ScSbIn2O6 (R3)

This crystal was built from BiInO3 (R3c) by replacing Bi by Sb, then making a 1 + 1 superlattice of Sb and Sc (0001) planes (on the ordered crystal's own axes).

The geometry is from r2SCAN (VASP, 520 eV cutoff) under symmetry constraints. Values from the hybrid HSE06 (VASP) and PBEsol (GPAW) follow a separate relaxation.

Computing times, on virtual CPUs of a shared Intel Xeon server
Method | k-points | One run
r2SCAN (VASP) | 5×5×5 | not given
r2SCAN (GPAW) | 5×5×5 | 2.6 min on 8 CPUs
PBEsol (GPAW) | 5×5×5 | 2.9 min on 2 CPUs
mBJ (VASP) | 5×5×5 | not given
OFR2 (VASP) | 5×5×5 | not given
HSE06 (VASP) | 3×3×3 | not given
PBEsol0 (VASP) | 3×3×3 | not given
One run is the wall time to compute the 10-atom cell from scratch, at fixed geometry with those k-points, plus any analysis of its bands, orbitals and charges, which differs between methods. Semilocal runs correct the energies, forces and stresses of HSE06 (VASP) for a coarse k-mesh, and a single run's time leaves them out.

Spin-orbit coupling is left out of the properties listed below, though the crystal holds Sb. The HSE06 k-mesh is coarse, which can put its gap about 0.05 eV off.

data_ScSbIn2O6
_symmetry_space_group_name_H-M 'R3'
_symmetry_Int_Tables_number 146
_cell_length_a 5.604
_cell_length_b 5.604
_cell_length_c 14.448
_cell_angle_alpha 90
_cell_angle_beta 90
_cell_angle_gamma 120
loop_
_atom_site_label
_atom_site_fract_x
_atom_site_fract_y
_atom_site_fract_z
O1 0.0398 0.3665 0.0585
O2 0.3742 0.3064 0.2252
In1 0 0 0.7812
In2 0 0 0.282
Sc1 0 0 0.9941
Sb1 0 0 0.4998

Sc has 6 O at 2.15 to 2.16 Å; In has 6 O at 2.10 to 2.30 Å; Sb has 6 O at 2.28 to 2.30 Å.

Property | r2SCAN | HSE06 | PBEsol
Band gap (eV) | 2.42 | 3.09 | 2.09
Formation energy (eV/atom) | −2.129 | −1.958 | −1.955
Volume per atom (Å³) | 13.10 | 13.06 | 12.95
Harmonic-mean electron mass (m_e) | 2.674 | n/a | n/a
Harmonic-mean hole mass (m_e) | 2.67 | n/a | n/a

In r2SCAN the gap is indirect; the valence edge is mainly O p and Sb s; the conduction edge is mainly In s and O p. OFR2 in the program VASP disagrees on the harmonic-mean electron mass, giving 4.180 m_e.

At 0 K, the machine-learned potential MACE-MPA-0 finds it unstable, with imaginary vibration in a supercell of 80 atoms (down to 94i cm⁻¹).